Relaxed structures: RbTlI2

In RbTlI2, every Rb atom was replaced by Na, K or Cs. Each began in the structure of RbTlI2, and the atoms and the lattice relaxed within its symmetry.

RbTlI2 (R3m), relaxed in r2SCAN (our DFT code):
{"group": "R3m", "cell": {"a": 4.995, "c": 26.276}, "sites": [["I", "3a", 0, 0, 0.2448], ["I", "3a", 0, 0, 0.4204], ["Rb", "3a", 0, 0, 0.9998], ["Tl", "3a", 0, 0, 0.8321]]}

RbTlI2 (R3m), relaxed in LDA (GPAW):
{"group": "R3m", "cell": {"a": 4.785, "c": 25.194}, "sites": [["I", "3a", 0, 0, 0.5791], ["I", "3a", 0, 0, 0.7557], ["Rb", "3a", 0, 0, 0.0002], ["Tl", "3a", 0, 0, 0.1679]]}

RbTlI2 (R3m), relaxed in r2SCAN+SOC (our DFT code):
{"group": "R3m", "cell": {"a": 4.989, "c": 26.213}, "sites": [["I", "3a", 0, 0, 0.5794], ["I", "3a", 0, 0, 0.7555], ["Rb", "3a", 0, 0, 0.0002], ["Tl", "3a", 0, 0, 0.1679]]}

NaTlI2 (R3m), relaxed in PBEsol (our DFT code):
{"group": "R3m", "cell": {"a": 4.538, "c": 25.204}, "sites": [["I", "3a", 0, 0, 0.2538], ["I", "3a", 0, 0, 0.4112], ["Na", "3a", 0, 0, 0.9998], ["Tl", "3a", 0, 0, 0.8323]]}

NaTlI2 (R3m), relaxed in LDA (GPAW):
{"group": "R3m", "cell": {"a": 4.427, "c": 24.82}, "sites": [["I", "3a", 0, 0, 0.2541], ["I", "3a", 0, 0, 0.411], ["Na", "3a", 0, 0, 0.9997], ["Tl", "3a", 0, 0, 0.8323]]}

NaTlI2 (R3m), relaxed in r2SCAN+SOC (our DFT code):
{"group": "R3m", "cell": {"a": 4.595, "c": 25.715}, "sites": [["I", "3a", 0, 0, 0.2543], ["I", "3a", 0, 0, 0.4106], ["Na", "3a", 0, 0, 0.9999], ["Tl", "3a", 0, 0, 0.8323]]}

KTlI2 (R3m), relaxed in PBEsol (our DFT code):
{"group": "R3m", "cell": {"a": 4.798, "c": 25.457}, "sites": [["I", "3a", 0, 0, 0.5822], ["I", "3a", 0, 0, 0.7527], ["K", "3a", 0, 0, 0.0001], ["Tl", "3a", 0, 0, 0.1679]]}

KTlI2 (R3m), relaxed in LDA (GPAW):
{"group": "R3m", "cell": {"a": 4.667, "c": 25.002}, "sites": [["I", "3a", 0, 0, 0.2478], ["I", "3a", 0, 0, 0.4173], ["K", "3a", 0, 0, 0.9998], ["Tl", "3a", 0, 0, 0.8322]]}

KTlI2 (R3m), relaxed in r2SCAN+SOC (our DFT code):
{"group": "R3m", "cell": {"a": 4.867, "c": 25.987}, "sites": [["I", "3a", 0, 0, 0.5828], ["I", "3a", 0, 0, 0.7521], ["K", "3a", 0, 0, 0.0002], ["Tl", "3a", 0, 0, 0.1678]]}

CsTlI2 (R3m), relaxed in PBEsol (our DFT code):
{"group": "R3m", "cell": {"a": 5.026, "c": 26.045}, "sites": [["Cs", "3a", 0, 0, 0.9999], ["I", "3a", 0, 0, 0.2402], ["I", "3a", 0, 0, 0.425], ["Tl", "3a", 0, 0, 0.832]]}

CsTlI2 (R3m), relaxed in LDA (GPAW):
{"group": "R3m", "cell": {"a": 4.908, "c": 25.554}, "sites": [["Cs", "3a", 0, 0, 0.9997], ["I", "3a", 0, 0, 0.24], ["I", "3a", 0, 0, 0.4253], ["Tl", "3a", 0, 0, 0.8321]]}

CsTlI2 (R3m), relaxed in r2SCAN+SOC (our DFT code):
{"group": "R3m", "cell": {"a": 5.122, "c": 26.638}, "sites": [["Cs", "3a", 0, 0, 0.9998], ["I", "3a", 0, 0, 0.2402], ["I", "3a", 0, 0, 0.425], ["Tl", "3a", 0, 0, 0.8321]]}

KTlI2 (R3m), held on the lattice of RbTlI2, relaxed in r2SCAN (our DFT code):
{"group": "R3m", "cell": {"a": 4.995, "c": 26.276}, "sites": [["I", "3a", 0, 0, 0.5825], ["I", "3a", 0, 0, 0.7525], ["K", "3a", 0, 0, 0], ["Tl", "3a", 0, 0, 0.1679]]}

KTlI2 (R3m), held on the lattice of RbTlI2, relaxed in PBEsol (our DFT code):
{"group": "R3m", "cell": {"a": 4.908, "c": 25.677}, "sites": [["I", "3a", 0, 0, 0.5817], ["I", "3a", 0, 0, 0.7533], ["K", "3a", 0, 0, 0], ["Tl", "3a", 0, 0, 0.1679]]}

KTlI2 (R3m), held on the lattice of RbTlI2, relaxed in LDA (GPAW):
{"group": "R3m", "cell": {"a": 4.785, "c": 25.191}, "sites": [["I", "3a", 0, 0, 0.2471], ["I", "3a", 0, 0, 0.418], ["K", "3a", 0, 0, 0.9999], ["Tl", "3a", 0, 0, 0.8321]]}

KTlI2 (R3m), held on the lattice of RbTlI2, relaxed in r2SCAN+SOC (our DFT code):
{"group": "R3m", "cell": {"a": 4.989, "c": 26.213}, "sites": [["I", "3a", 0, 0, 0.5822], ["I", "3a", 0, 0, 0.7527], ["K", "3a", 0, 0, 0], ["Tl", "3a", 0, 0, 0.1679]]}
